Relaxed structures: RhPt5

In RhPt5, one Pt atom in 45 (site 3 of 3) was replaced by Cu or Pd. All runs used one cell of 54 atoms, in which the atoms and the lattice relaxed.

RhPt5 (P4/mmm), relaxed in HSE06:
{"group": "P4/mmm", "cell": {"a": 2.74, "c": 11.889}, "sites": [["Pt", "1d", 0.5, 0.5, 0.5], ["Pt", "2g", 0, 0, 0.329], ["Pt", "2h", 0.5, 0.5, 0.1585], ["Rh", "1a", 0, 0, 0]]}

Cu substituting for Pt (site 3 of 3) in RhPt5 (P4/mmm), 1 in 45, relaxed in r2SCAN:
{"group": "P4mm", "cell": {"a": 8.272, "c": 11.815}, "sites": [["Cu", "1a", 0, 0, 0.1635], ["Pt", "1a", 0, 0, 0.5001], ["Pt", "1a", 0, 0, 0.84], ["Pt", "1b", 0.5, 0.5, 0.3294], ["Pt", "1b", 0.5, 0.5, 0.6711], ["Pt", "4d", 0.1651, 0.1651, 0.3282], ["Pt", "4d", 0.167, 0.167, 0.67], ["Pt", "4d", 0.3327, 0.3327, 0.1593], ["Pt", "4d", 0.3335, 0.3335, 0.8402], ["Pt", "4d", 0.3338, 0.3338, 0.5], ["Pt", "4e", 0, 0.3271, 0.1605], ["Pt", "4e", 0, 0.333, 0.4982], ["Pt", "4e", 0, 0.3332, 0.8411], ["Pt", "4f", 0.1658, 0.5, 0.6697], ["Pt", "4f", 0.1666, 0.5, 0.3284], ["Rh", "1b", 0.5, 0.5, 0.9999], ["Rh", "4d", 0.164, 0.164, 0.0014], ["Rh", "4f", 0.165, 0.5, 0.0018]]}

Cu substituting for Pt (site 3 of 3) in RhPt5 (P4/mmm), 1 in 45, relaxed in PBEsol:
{"group": "P4mm", "cell": {"a": 8.233, "c": 11.729}, "sites": [["Cu", "1a", 0, 0, 0.163], ["Pt", "1a", 0, 0, 0.4999], ["Pt", "1a", 0, 0, 0.8395], ["Pt", "1b", 0.5, 0.5, 0.3298], ["Pt", "1b", 0.5, 0.5, 0.671], ["Pt", "4d", 0.1652, 0.1652, 0.3285], ["Pt", "4d", 0.167, 0.167, 0.6698], ["Pt", "4d", 0.3327, 0.3327, 0.1599], ["Pt", "4d", 0.3334, 0.3334, 0.8401], ["Pt", "4d", 0.3337, 0.3337, 0.5001], ["Pt", "4e", 0, 0.3277, 0.1607], ["Pt", "4e", 0, 0.333, 0.4985], ["Pt", "4e", 0, 0.3331, 0.8406], ["Pt", "4f", 0.166, 0.5, 0.6697], ["Pt", "4f", 0.1665, 0.5, 0.3288], ["Rh", "1b", 0.5, 0.5, 0.0001], ["Rh", "4d", 0.1644, 0.1644, 0.0011], ["Rh", "4f", 0.1651, 0.5, 0.0016]]}

Cu substituting for Pt (site 3 of 3) in RhPt5 (P4/mmm), 1 in 45, relaxed in HSE06:
{"group": "P4mm", "cell": {"a": 8.217, "c": 11.851}, "sites": [["Cu", "1a", 0, 0, 0.1653], ["Pt", "1a", 0, 0, 0.5022], ["Pt", "1a", 0, 0, 0.845], ["Pt", "1b", 0.5, 0.5, 0.3261], ["Pt", "1b", 0.5, 0.5, 0.6703], ["Pt", "4d", 0.1654, 0.1654, 0.3283], ["Pt", "4d", 0.1668, 0.1668, 0.6721], ["Pt", "4d", 0.3324, 0.3324, 0.1564], ["Pt", "4d", 0.3337, 0.3337, 0.84], ["Pt", "4d", 0.334, 0.334, 0.4992], ["Pt", "4e", 0, 0.3271, 0.1605], ["Pt", "4e", 0, 0.3326, 0.4979], ["Pt", "4e", 0, 0.3337, 0.8432], ["Pt", "4f", 0.1653, 0.5, 0.6695], ["Pt", "4f", 0.1673, 0.5, 0.3268], ["Rh", "1b", 0.5, 0.5, 0.9978], ["Rh", "4d", 0.1643, 0.1643, 0.0028], ["Rh", "4f", 0.1652, 0.5, 0.0016]]}

Pd substituting for Pt (site 3 of 3) in RhPt5 (P4/mmm), 1 in 45, relaxed in r2SCAN:
{"group": "P4mm", "cell": {"a": 8.285, "c": 11.818}, "sites": [["Pd", "1a", 0, 0, 0.1601], ["Pt", "1a", 0, 0, 0.4995], ["Pt", "1a", 0, 0, 0.8408], ["Pt", "1b", 0.5, 0.5, 0.3296], ["Pt", "1b", 0.5, 0.5, 0.6709], ["Pt", "4d", 0.1666, 0.1666, 0.6701], ["Pt", "4d", 0.1666, 0.1666, 0.3297], ["Pt", "4d", 0.3329, 0.3329, 0.1598], ["Pt", "4d", 0.3335, 0.3335, 0.84], ["Pt", "4d", 0.3337, 0.3337, 0.5004], ["Pt", "4e", 0, 0.3323, 0.1599], ["Pt", "4e", 0, 0.3332, 0.4995], ["Pt", "4e", 0, 0.3333, 0.8403], ["Pt", "4f", 0.1662, 0.5, 0.6701], ["Pt", "4f", 0.1667, 0.5, 0.3296], ["Rh", "1b", 0.5, 0.5, 0.0003], ["Rh", "4d", 0.1669, 0.1669, 0.9997], ["Rh", "4f", 0.1662, 0.5, 0.0005]]}

Pd substituting for Pt (site 3 of 3) in RhPt5 (P4/mmm), 1 in 45, relaxed in PBEsol:
{"group": "P4mm", "cell": {"a": 8.245, "c": 11.731}, "sites": [["Pd", "1a", 0, 0, 0.1605], ["Pt", "1a", 0, 0, 0.4995], ["Pt", "1a", 0, 0, 0.8403], ["Pt", "1b", 0.5, 0.5, 0.3299], ["Pt", "1b", 0.5, 0.5, 0.6706], ["Pt", "4d", 0.1666, 0.1666, 0.3299], ["Pt", "4d", 0.1666, 0.1666, 0.6699], ["Pt", "4d", 0.3329, 0.3329, 0.1602], ["Pt", "4d", 0.3334, 0.3334, 0.8397], ["Pt", "4d", 0.3336, 0.3336, 0.5003], ["Pt", "4e", 0, 0.3323, 0.1603], ["Pt", "4e", 0, 0.3332, 0.4996], ["Pt", "4e", 0, 0.3333, 0.8399], ["Pt", "4f", 0.1663, 0.5, 0.6699], ["Pt", "4f", 0.1667, 0.5, 0.3299], ["Rh", "1b", 0.5, 0.5, 0.0003], ["Rh", "4d", 0.1668, 0.1668, 0.9998], ["Rh", "4f", 0.1663, 0.5, 0.0004]]}

Pd substituting for Pt (site 3 of 3) in RhPt5 (P4/mmm), 1 in 45, relaxed in HSE06:
{"group": "P4mm", "cell": {"a": 8.222, "c": 11.875}, "sites": [["Pd", "1a", 0, 0, 0.1597], ["Pt", "1a", 0, 0, 0.5], ["Pt", "1a", 0, 0, 0.8435], ["Pt", "1b", 0.5, 0.5, 0.328], ["Pt", "1b", 0.5, 0.5, 0.6712], ["Pt", "4d", 0.1664, 0.1664, 0.6713], ["Pt", "4d", 0.1667, 0.1667, 0.329], ["Pt", "4d", 0.3327, 0.3327, 0.1579], ["Pt", "4d", 0.3335, 0.3335, 0.841], ["Pt", "4d", 0.3337, 0.3337, 0.5002], ["Pt", "4e", 0, 0.3324, 0.1589], ["Pt", "4e", 0, 0.3331, 0.4995], ["Pt", "4e", 0, 0.3335, 0.8418], ["Pt", "4f", 0.1661, 0.5, 0.6705], ["Pt", "4f", 0.167, 0.5, 0.3287], ["Rh", "1b", 0.5, 0.5, 0.9995], ["Rh", "4d", 0.1668, 0.1668, 0.0003], ["Rh", "4f", 0.1662, 0.5, 0.0004]]}
